Relaxed structures: Hf3ZrO8

In Hf3ZrO8, every Zr atom was replaced by Ti, Ge or Sn. Each began in the structure of Hf3ZrO8, and the atoms and the lattice relaxed within its symmetry.

Hf3ZrO8 (P-4m2), relaxed in PBEsol (VASP):
{"group": "P-4m2", "cell": {"a": 3.561, "c": 10.285}, "sites": [["Hf", "1a", 0, 0, 0], ["Hf", "2f", 0.5, 0.5, 0.2492], ["O", "2g", 0, 0.5, 0.1007], ["O", "2g", 0, 0.5, 0.3497], ["O", "2g", 0, 0.5, 0.6028], ["O", "2g", 0, 0.5, 0.8516], ["Zr", "1d", 0, 0, 0.5]]}

Hf3ZrO8 (P-4m2), relaxed in r2SCAN+SOC (our DFT code):
{"group": "P-4m2", "cell": {"a": 3.582, "c": 10.419}, "sites": [["Hf", "1a", 0, 0, 0], ["Hf", "2f", 0.5, 0.5, 0.2495], ["O", "2g", 0, 0.5, 0.0976], ["O", "2g", 0, 0.5, 0.347], ["O", "2g", 0, 0.5, 0.5991], ["O", "2g", 0, 0.5, 0.8482], ["Zr", "1d", 0, 0, 0.5]]}

Hf3TiO8 (P-4m2), unstable to distortion according to a learned potential, relaxed in PBEsol (VASP):
{"group": "P-4m2", "cell": {"a": 3.512, "c": 10.239}, "sites": [["Hf", "1a", 0, 0, 0], ["Hf", "2f", 0.5, 0.5, 0.2536], ["O", "2g", 0, 0.5, 0.1002], ["O", "2g", 0, 0.5, 0.3518], ["O", "2g", 0, 0.5, 0.5894], ["O", "2g", 0, 0.5, 0.8466], ["Ti", "1d", 0, 0, 0.5]]}

Hf3TiO8 (P-4m2), unstable to distortion according to a learned potential, relaxed in r2SCAN+SOC (our DFT code):
{"group": "P-4m2", "cell": {"a": 3.529, "c": 10.388}, "sites": [["Hf", "1a", 0, 0, 0], ["Hf", "2f", 0.5, 0.5, 0.2538], ["O", "2g", 0, 0.5, 0.0972], ["O", "2g", 0, 0.5, 0.349], ["O", "2g", 0, 0.5, 0.5857], ["O", "2g", 0, 0.5, 0.8434], ["Ti", "1d", 0, 0, 0.5]]}

Hf3GeO8 (P-4m2), unstable to distortion according to a learned potential, relaxed in PBEsol (VASP):
{"group": "P-4m2", "cell": {"a": 3.496, "c": 10.442}, "sites": [["Ge", "1d", 0, 0, 0.5], ["Hf", "1a", 0, 0, 0], ["Hf", "2f", 0.5, 0.5, 0.2507], ["O", "2g", 0, 0.5, 0.0966], ["O", "2g", 0, 0.5, 0.3444], ["O", "2g", 0, 0.5, 0.585], ["O", "2g", 0, 0.5, 0.8453]]}

Hf3GeO8 (P-4m2), unstable to distortion according to a learned potential, relaxed in LDA (our DFT code):
{"group": "P-4m2", "cell": {"a": 3.475, "c": 10.369}, "sites": [["Ge", "1d", 0, 0, 0.5], ["Hf", "1a", 0, 0, 0], ["Hf", "2f", 0.5, 0.5, 0.2512], ["O", "2g", 0, 0.5, 0.0974], ["O", "2g", 0, 0.5, 0.3458], ["O", "2g", 0, 0.5, 0.5848], ["O", "2g", 0, 0.5, 0.8457]]}

Hf3GeO8 (P-4m2), unstable to distortion according to a learned potential, relaxed in r2SCAN+SOC (our DFT code):
{"group": "P-4m2", "cell": {"a": 3.505, "c": 10.606}, "sites": [["Ge", "1d", 0, 0, 0.5], ["Hf", "1a", 0, 0, 0], ["Hf", "2f", 0.5, 0.5, 0.251], ["O", "2g", 0, 0.5, 0.094], ["O", "2g", 0, 0.5, 0.3422], ["O", "2g", 0, 0.5, 0.5805], ["O", "2g", 0, 0.5, 0.8424]]}

Hf3SnO8 (P-4m2), unstable to distortion according to a learned potential, relaxed in PBEsol (VASP):
{"group": "P-4m2", "cell": {"a": 3.556, "c": 10.43}, "sites": [["Hf", "1a", 0, 0, 0], ["Hf", "2f", 0.5, 0.5, 0.2471], ["O", "2g", 0, 0.5, 0.0968], ["O", "2g", 0, 0.5, 0.3429], ["O", "2g", 0, 0.5, 0.5988], ["O", "2g", 0, 0.5, 0.8492], ["Sn", "1d", 0, 0, 0.5]]}

Hf3SnO8 (P-4m2), unstable to distortion according to a learned potential, relaxed in LDA (our DFT code):
{"group": "P-4m2", "cell": {"a": 3.536, "c": 10.353}, "sites": [["Hf", "1a", 0, 0, 0], ["Hf", "2f", 0.5, 0.5, 0.2476], ["O", "2g", 0, 0.5, 0.0977], ["O", "2g", 0, 0.5, 0.3443], ["O", "2g", 0, 0.5, 0.5986], ["O", "2g", 0, 0.5, 0.8496], ["Sn", "1d", 0, 0, 0.5]]}

Hf3SnO8 (P-4m2), unstable to distortion according to a learned potential, relaxed in r2SCAN+SOC (our DFT code):
{"group": "P-4m2", "cell": {"a": 3.57, "c": 10.542}, "sites": [["Hf", "1a", 0, 0, 0], ["Hf", "2f", 0.5, 0.5, 0.2481], ["O", "2g", 0, 0.5, 0.0947], ["O", "2g", 0, 0.5, 0.3419], ["O", "2g", 0, 0.5, 0.5947], ["O", "2g", 0, 0.5, 0.8461], ["Sn", "1d", 0, 0, 0.5]]}

Hf3TiO8 (P-4m2), held on the lattice of Hf3ZrO8, relaxed in PBEsol (VASP):
{"group": "P-4m2", "cell": {"a": 3.561, "c": 10.285}, "sites": [["Hf", "1a", 0, 0, 0], ["Hf", "2f", 0.5, 0.5, 0.2533], ["O", "2g", 0, 0.5, 0.0978], ["O", "2g", 0, 0.5, 0.349], ["O", "2g", 0, 0.5, 0.5874], ["O", "2g", 0, 0.5, 0.8444], ["Ti", "1d", 0, 0, 0.5]]}

Hf3TiO8 (P-4m2), held on the lattice of Hf3ZrO8, relaxed in LDA (our DFT code):
{"group": "P-4m2", "cell": {"a": 3.542, "c": 10.209}, "sites": [["Hf", "1a", 0, 0, 0], ["Hf", "2f", 0.5, 0.5, 0.254], ["O", "2g", 0, 0.5, 0.0988], ["O", "2g", 0, 0.5, 0.3507], ["O", "2g", 0, 0.5, 0.5874], ["O", "2g", 0, 0.5, 0.8448], ["Ti", "1d", 0, 0, 0.5]]}

Hf3TiO8 (P-4m2), held on the lattice of Hf3ZrO8, relaxed in r2SCAN+SOC (our DFT code):
{"group": "P-4m2", "cell": {"a": 3.582, "c": 10.419}, "sites": [["Hf", "1a", 0, 0, 0], ["Hf", "2f", 0.5, 0.5, 0.2535], ["O", "2g", 0, 0.5, 0.095], ["O", "2g", 0, 0.5, 0.3464], ["O", "2g", 0, 0.5, 0.584], ["O", "2g", 0, 0.5, 0.8413], ["Ti", "1d", 0, 0, 0.5]]}
